Relaxed structures: Nb3W2Mo

A uniaxial stress strained Nb3W2Mo along [001]. Positive strain is tensile. Indices refer to the conventional cell of the ordered crystal (P2/m). The atoms and the rest of the lattice relaxed, so that the only stress is the imposed one.

Nb3W2Mo (P2/m), +0.75% uniaxial strain along [001], relaxed in r2SCAN:
{"group": "P2/m", "cell": {"a": 2.787, "b": 4.549, "c": 7.953, "beta": 90.08}, "sites": [["Mo", "1f", 0, 0.5, 0.5], ["Nb", "1a", 0, 0, 0], ["Nb", "2n", 0.3282, 0.5, 0.8252], ["W", "2m", 0.3344, 0, 0.3409]]}

Nb3W2Mo (P2/m), +0.75% uniaxial strain along [001], relaxed in PBEsol:
{"group": "P2/m", "cell": {"a": 2.77, "b": 4.514, "c": 7.898, "beta": 90.01}, "sites": [["Mo", "1f", 0, 0.5, 0.5], ["Nb", "1a", 0, 0, 0], ["Nb", "2n", 0.3282, 0.5, 0.8259], ["W", "2m", 0.3346, 0, 0.3403]]}

Nb3W2Mo (P2/m), +1.5% uniaxial strain along [001], relaxed in r2SCAN:
{"group": "P2/m", "cell": {"a": 2.777, "b": 4.541, "c": 8.012, "beta": 90.04}, "sites": [["Mo", "1f", 0, 0.5, 0.5], ["Nb", "1a", 0, 0, 0], ["Nb", "2n", 0.3282, 0.5, 0.175], ["W", "2m", 0.3342, 0, 0.6588]]}

Nb3W2Mo (P2/m), +1.5% uniaxial strain along [001], relaxed in PBEsol:
{"group": "P2/m", "cell": {"a": 2.761, "b": 4.506, "c": 7.957, "beta": 90.12}, "sites": [["Mo", "1f", 0, 0.5, 0.5], ["Nb", "1a", 0, 0, 0], ["Nb", "2n", 0.3282, 0.5, 0.1743], ["W", "2m", 0.3345, 0, 0.6595]]}

Nb3W2Mo (P2/m), +2.25% uniaxial strain along [001], relaxed in r2SCAN:
{"group": "P2/m", "cell": {"a": 2.768, "b": 4.531, "c": 8.071, "beta": 90.19}, "sites": [["Mo", "1f", 0, 0.5, 0.5], ["Nb", "1a", 0, 0, 0], ["Nb", "2n", 0.3283, 0.5, 0.1751], ["W", "2m", 0.334, 0, 0.6586]]}

Nb3W2Mo (P2/m), +2.25% uniaxial strain along [001], relaxed in PBEsol:
{"group": "P2/m", "cell": {"a": 2.753, "b": 4.495, "c": 8.016, "beta": 90.26}, "sites": [["Mo", "1f", 0, 0.5, 0.5], ["Nb", "1a", 0, 0, 0], ["Nb", "2n", 0.3282, 0.5, 0.1744], ["W", "2m", 0.3344, 0, 0.6593]]}

Nb3W2Mo (P2/m), +2.25% uniaxial strain along [001], relaxed in HSE06:
{"group": "P2/m", "cell": {"a": 2.753, "b": 4.527, "c": 8.032, "beta": 90.39}, "sites": [["Mo", "1f", 0, 0.5, 0.5], ["Nb", "1a", 0, 0, 0], ["Nb", "2n", 0.3275, 0.5, 0.8246], ["W", "2m", 0.3325, 0, 0.3412]]}

Nb3W2Mo (P2/m), +2.25% uniaxial strain along [001], other dimensions held, relaxed in r2SCAN:
{"group": "P2/m", "cell": {"a": 2.798, "b": 4.555, "c": 8.071, "beta": 90.2}, "sites": [["Mo", "1f", 0, 0.5, 0.5], ["Nb", "1a", 0, 0, 0], ["Nb", "2n", 0.329, 0.5, 0.8245], ["W", "2m", 0.3339, 0, 0.3417]]}

Nb3W2Mo (P2/m), +2.25% uniaxial strain along [001], other dimensions held, relaxed in PBEsol:
{"group": "P2/m", "cell": {"a": 2.78, "b": 4.521, "c": 8.016, "beta": 90.09}, "sites": [["Mo", "1f", 0, 0.5, 0.5], ["Nb", "1a", 0, 0, 0], ["Nb", "2n", 0.3288, 0.5, 0.8252], ["W", "2m", 0.3343, 0, 0.341]]}
